Orthorhombic VWIrCu from first principles

This crystal was built from VWIrNi (Pmmm) by replacing Ni by Cu.

Method
r2SCAN: meta-GGA DFT (our DFT code), gave the structure
HSE06: hybrid DFT (our DFT code), relaxed for itself

Computing times, on virtual CPUs of a shared AMD EPYC server
Method | k-points | One run
r2SCAN (our DFT code) | 11×11×10 | 48 s on 1 CPU
MS0 (VASP) | 11×11×10 | not given
HSE06 (our DFT code) | 9×9×8 | 36 s on 4 CPUs
HSE12 (our DFT code) | 9×9×8 | 42 s on 4 CPUs
One run is the wall time to compute the 4-atom cell from scratch, at fixed geometry with those k-points, plus any analysis of its bands, orbitals and charges, which differs between methods.

The plasma energy is the unscreened one, from the bands' slopes on the Fermi surface, which was sampled on a fine grid of its own, and not on the k-mesh. It is not the plasmon's energy, which is shifted by transitions between bands. Among metals that have been measured, Drude fits to optical data mostly come within 10% of such values for simple and noble metals. They are up to about 40% lower for transition metals and their compounds, and lower still for strongly correlated ones. The mean over directions is a root mean square. Spin-orbit coupling can matter with Ir and W: in tests on metals with 5d elements, it lowered the plasma energy by 5% typically and 17% at most. The resistivity is only the part that phonons cause in a perfect, ordered crystal, by the Boltzmann equation with harmonic phonons and no thermal expansion. In tests, half of 74 compounds measured 1.1 to 2 times r2SCAN's value, or 1.2 to 2.1 times PBEsol's, in part from their defects. A quarter measured more, carbides often several times as much, and a few about a third less than was computed. Spin-orbit coupling is left out, and can matter with Ir or W: in tests with Ta, W, Re, Ir and Pt, leaving it out put the resistivity 4 to 36% low. The mean over directions is the inverse of the mean conductivity, and is near a polycrystal's value. HSE06 tends to make a metal's bands too wide and its moments too large, so a GGA is often nearer to measurement.

Properties
Method | Formation energy (eV/atom) | Volume per atom (Å³) | Resistivity from phonons at 300 K (mean over directions), in μΩ cm | Drude plasma energy (mean over directions), in eV
r2SCAN | −0.097 | 13.60 | 15.5 | 5.61
HSE06 | −0.071 | 13.53 | n/a | n/a

It has no band gap in r2SCAN, and the states at the Fermi level are mainly V d, W d and Ir d. It has none in HSE06 or HSE12 either.

Stability
At 0 K, r2SCAN finds no imaginary vibration in a supercell of 256 atoms.

Structure
The crystal is orthorhombic (Pmmm). Its primitive cell in POSCAR format:
VWIrCu
1.0
3.7118 0 0
0 3.7522 0
0 0 3.9057
V Cu W Ir
1 1 1 1
Direct
0 0 0
0 0.5 0.5
0.5 0.5 0
0.5 0 0.5